Relaxed structures: Zn3Al2Si3N8

In Zn3Al2Si3N8, one N atom in 16 (site 6 of 8) was replaced by C or O. All runs used one cell of 32 atoms, in which the atoms and the lattice relaxed.

Zn3Al2Si3N8 (Pm), relaxed in r2SCAN+D3(BJ)-ATM:
{"group": "Pm", "cell": {"a": 5.433, "b": 3.055, "c": 10.155, "beta": 90.53}, "sites": [["Al", "1a", 0.9967, 0, 0.9966], ["Al", "1b", 0.499, 0.5, 0.9988], ["N", "1a", 0.004, 0, 0.2893], ["N", "1a", 0.3326, 0, 0.077], ["N", "1a", 0.3641, 0, 0.5271], ["N", "1a", 0.9987, 0, 0.8225], ["N", "1b", 0.4996, 0.5, 0.8257], ["N", "1b", 0.5005, 0.5, 0.3028], ["N", "1b", 0.8045, 0.5, 0.5427], ["N", "1b", 0.8279, 0.5, 0.0754], ["Si", "1a", 0.326, 0, 0.2452], ["Si", "1b", 0.5116, 0.5, 0.5], ["Si", "1b", 0.8434, 0.5, 0.2443], ["Zn", "1a", 0.0061, 0, 0.5239], ["Zn", "1a", 0.3287, 0, 0.7604], ["Zn", "1b", 0.8232, 0.5, 0.7519]]}

C substituting for N (site 6 of 8) in Zn3Al2Si3N8 (Pm), 1 in 16, relaxed in r2SCAN:
32
Lattice="0 -6.2055 0 5.4092 -3.1028 0.0345 0.0648 3.1028 10.142" pbc="T T T"
Al 2.739 -7.71 0.065
Al 5.388 -6.206 0.089
Al 2.739 -4.701 0.065
N 0.929 -4.672 0.722
N 0.929 -1.534 0.722
N 3.629 -3.103 0.75
N 3.602 -6.206 0.968
Si 0.892 -4.621 2.432
Si 0.892 -1.584 2.432
Si 3.603 -3.103 2.455
Si 3.648 -6.206 2.868
N 0.104 -3.103 2.857
N 5.403 -3.103 2.935
N 2.631 -4.524 3.028
N 2.631 -1.682 3.028
C 3.514 -6.206 4.844
Si 2.639 -4.61 5.02
Si 2.639 -1.596 5.02
Zn 5.424 -3.103 5.235
Zn 5.385 -6.206 5.433
N 3.456 -3.103 5.396
N 1.074 -4.657 5.568
N 1.074 -1.548 5.568
Zn 3.686 -3.103 7.648
Zn 1.018 -1.512 7.634
Zn 1.018 1.512 7.634
Zn 3.693 0 7.873
N 0.114 -3.103 8.309
N 2.796 -4.631 8.414
N 5.458 -3.103 8.43
N 2.796 -1.575 8.414
Al 0.104 -3.103 10.102

C substituting for N (site 6 of 8) in Zn3Al2Si3N8 (Pm), 1 in 16, relaxed in PBEsol:
32
Lattice="0 -6.2163 0 5.4122 -3.1082 0.0332 0.0627 3.1082 10.0934" pbc="T T T"
Al 2.744 -7.723 0.055
Al 5.391 -6.217 0.093
Al 2.744 -4.71 0.055
N 0.932 -4.682 0.718
N 3.632 -3.108 0.741
N 0.932 -1.535 0.718
N 3.603 -6.217 0.971
Si 0.895 -4.631 2.436
Si 0.895 -1.586 2.436
Si 3.61 -3.108 2.453
Si 3.651 -6.217 2.862
N 0.105 -3.108 2.856
N 5.408 -3.108 2.934
N 2.638 -4.532 3.029
N 2.638 -1.685 3.029
C 3.518 -6.217 4.841
Si 2.639 -4.619 5.008
Si 2.639 -1.598 5.008
Zn 5.423 -3.108 5.193
Zn 5.387 -6.217 5.412
N 3.461 -3.108 5.389
N 1.059 -4.667 5.537
N 1.059 -1.549 5.537
Zn 3.685 -3.108 7.588
Zn 1.011 -1.509 7.593
Zn 1.011 1.509 7.593
Zn 3.694 0 7.814
N 0.114 -3.108 8.245
N 2.796 -4.639 8.346
N 2.796 -1.577 8.346
N 5.452 -3.108 8.378
Al 0.102 -3.108 10.046

O substituting for N (site 6 of 8) in Zn3Al2Si3N8 (Pm), 1 in 16, relaxed in r2SCAN:
32
Lattice="0 -6.0567 0 5.6807 -3.0284 0.1174 0.2234 3.0284 10.1718" pbc="T T T"
Al 2.742 -4.543 0.107
Al 2.742 -1.514 0.107
N 0.847 -4.535 0.688
N 0.847 -1.522 0.688
N 3.711 -6.057 0.883
N 3.717 -3.028 0.886
Si 0.775 -4.531 2.422
Si 0.775 -1.526 2.422
Si 3.869 -6.057 2.605
Si 3.896 -3.028 2.611
N 5.626 -3.028 3.013
N 5.582 -6.057 3.059
N 3.292 -4.547 3.319
N 3.292 -1.509 3.319
Si 2.981 -4.51 5.111
Zn 0.332 -3.028 5.097
Si 2.981 -1.546 5.111
Zn 0.154 0 5.234
O 3.748 -6.057 5.52
N 1.368 -4.573 5.541
N 1.368 -1.484 5.541
N 3.813 -3.028 5.596
Zn 1.208 -1.503 7.658
Zn 1.208 1.503 7.658
Zn 3.963 -3.028 7.807
Zn 3.999 0 7.983
N 5.833 -6.057 8.418
N 5.793 -3.028 8.404
N 2.96 -4.538 8.495
N 2.96 -1.518 8.495
Al 5.81 -3.028 10.189
Al 5.826 0 10.213

O substituting for N (site 6 of 8) in Zn3Al2Si3N8 (Pm), 1 in 16, relaxed in PBEsol:
32
Lattice="0 -6.0663 0 5.6589 -3.0332 0.1043 0.1996 3.0332 10.1467" pbc="T T T"
Al 2.741 -4.551 0.087
Al 2.741 -1.515 0.087
N 0.864 -4.543 0.702
N 0.864 -1.524 0.702
N 3.712 -6.066 0.863
N 3.716 -3.033 0.867
Si 0.795 -4.54 2.446
Si 0.795 -1.527 2.446
Si 3.854 -6.066 2.587
Si 3.876 -3.033 2.595
N 5.603 -3.033 3.021
N 5.565 -6.066 3.061
N 3.24 -4.555 3.292
N 3.24 -1.512 3.292
Si 2.943 -4.518 5.098
Zn 0.306 -3.033 5.082
Si 2.943 -1.549 5.098
Zn 0.126 0 5.186
O 3.72 -6.066 5.499
N 1.323 -4.583 5.529
N 1.323 -1.483 5.529
N 3.78 -3.033 5.578
Zn 1.175 -1.501 7.631
Zn 1.175 1.501 7.631
Zn 3.931 -3.033 7.765
Zn 3.968 0 7.955
N 5.801 -6.066 8.379
N 2.931 -4.545 8.442
N 5.752 -3.033 8.369
N 2.931 -1.522 8.442
Al 5.776 -3.033 10.162
Al 5.793 0 10.183

O substituting for N (site 6 of 8) in Zn3Al2Si3N8 (Pm), 1 in 16, relaxed in r2SCAN+D3(BJ)-ATM:
32
Lattice="0 -6.0444 0 5.6658 -3.0222 0.1146 0.2185 3.0222 10.1358" pbc="T T T"
Al 2.736 -4.534 0.103
Al 2.736 -1.511 0.103
N 0.849 -4.526 0.688
N 0.849 -1.519 0.688
N 3.705 -6.044 0.876
N 3.711 -3.022 0.88
Si 0.779 -4.521 2.421
Si 0.779 -1.523 2.421
Si 3.861 -6.044 2.594
Si 3.887 -3.022 2.601
N 5.614 -3.022 3.008
N 5.57 -6.044 3.052
N 3.281 -4.538 3.306
N 3.281 -1.506 3.306
Si 2.969 -4.501 5.093
Zn 0.315 -3.022 5.09
Si 2.969 -1.544 5.093
Zn 0.147 0 5.209
O 3.738 -6.044 5.504
N 1.358 -4.564 5.518
N 1.358 -1.481 5.518
N 3.8 -3.022 5.577
Zn 1.199 -1.498 7.626
Zn 1.199 1.498 7.626
Zn 3.948 -3.022 7.773
Zn 3.983 0 7.944
N 5.814 -6.044 8.381
N 5.773 -3.022 8.371
N 2.948 -4.529 8.459
N 2.948 -1.515 8.459
Al 5.792 -3.022 10.153
Al 5.808 0 10.174
